Crystal record: RuWCN (Pmm2)

This crystal was derived from TaWCN (Pmm2; itself made from WN by substitution) by replacing Ta by Ru.

How was it computed?
Structure relaxed by PBE in the program VASP. Also run on that structure: MS2 (VASP) and LDA (Quantum ESPRESSO). Relaxed separately: the machine-learned potential MACE-MPA-0.

Computing times, on virtual CPUs of a shared server
Method | k-points | One run
PBE (VASP) | 12×12×7 | not given
LDA (Quantum ESPRESSO) | 12×12×7 | 4.1 min on 4 CPUs
MS2 (VASP) | 12×12×7 | not given
MACE-MPA-0 | n/a | under 1 s on 1 CPU
One run is the wall time to compute the 4-atom cell from scratch, at fixed geometry with those k-points, plus any analysis of its bands, orbitals and charges, which differs between methods.

A machine-learned potential finds that this structure, once disturbed, distorts and gains at least 124 meV per atom. The density of states is a broadened average over interpolated bands, and can be 20% or more from the value at the Fermi level itself. PBE: This metal's phonons change too much with the k-mesh or smearing to give. The formation energy's elemental references include diamond-cubic C. The Fermi velocity is from interpolated bands, which at times puts it 10 to 20% too low. The spins were started parallel, and another order may lie lower.

Where are the atoms?
The crystal is orthorhombic (Pmm2). Its primitive cell in fractional coordinates:
a, b, c = 2.836, 2.951, 4.894 Å; α, β, γ = 90°, 90°, 90°
C 0 0.5 0.3373
N 0 0 0.8287
Ru 0.5 0.5 0.9997
W 0.5 0 0.5009

What does the calculation predict?
Property | Method and value
Formation energy (eV/atom) | PBE gives 0.267, MACE-MPA-0 gives 0.139
Spin moment per atom (μB) | PBE gives 0.09, MS2 gives 0.10, LDA gives 0.00
Volume per atom (Å³) | PBE gives 10.24, MACE-MPA-0 gives 9.82
Density of states at E_F (states/eV per atom) | PBE gives 0.69, MS2 gives 0.55, LDA gives 0.79
Mean Fermi velocity (10⁵ m/s) | PBE gives 3.3, MS2 gives 3.8, LDA gives 3.0

It has no band gap in PBE.

What is known of its stability?
At 0 K, PBE finds it unstable, with imaginary vibration at the zone centre (down to 229i cm⁻¹). In PBE it is unstable against its elements.